Relaxed structures: ScSi2TaO8

In ScSi2TaO8, a fraction x of the Si atoms was replaced by Ge. Every composition used one cell of 12 atoms with 2 of these sites, and the atoms and the lattice relaxed.

ScSi2TaO8 (I-4m2), relaxed in PBEsol (VASP):
{"group": "I-4m2", "cell": {"a": 6.489, "c": 5.916}, "sites": [["O", "8i", 0, 0.1817, 0.3095], ["O", "8i", 0, 0.3071, 0.9268], ["Sc", "2c", 0, 0.5, 0.25], ["Si", "2b", 0, 0, 0.5], ["Si", "2d", 0, 0.5, 0.75], ["Ta", "2a", 0, 0, 0]]}

ScSi2TaO8 (I-4m2), relaxed in vdW-DF2 (SIESTA):
{"group": "I-4m2", "cell": {"a": 6.594, "c": 6.085}, "sites": [["O", "8i", 0, 0.1819, 0.3116], ["O", "8i", 0, 0.3075, 0.9263], ["Sc", "2c", 0, 0.5, 0.25], ["Si", "2b", 0, 0, 0.5], ["Si", "2d", 0, 0.5, 0.75], ["Ta", "2a", 0, 0, 0]]}

ScSiGeTaO8 (I-4m2), relaxed in vdW-DF2 (SIESTA):
{"group": "I-4m2", "cell": {"a": 6.678, "c": 6.241}, "sites": [["Ge", "2d", 0, 0.5, 0.75], ["O", "8i", 0, 0.1801, 0.314], ["O", "8i", 0, 0.3024, 0.9442], ["Sc", "2c", 0, 0.5, 0.25], ["Si", "2b", 0, 0, 0.5], ["Ta", "2a", 0, 0, 0]]}

ScGe2TaO8 (I-4m2), relaxed in vdW-DF2 (SIESTA):
{"group": "I-4m2", "cell": {"a": 6.724, "c": 6.433}, "sites": [["Ge", "2b", 0, 0, 0.5], ["Ge", "2d", 0, 0.5, 0.75], ["O", "8i", 0, 0.1838, 0.2941], ["O", "8i", 0, 0.3045, 0.9428], ["Sc", "2c", 0, 0.5, 0.25], ["Ta", "2a", 0, 0, 0]]}
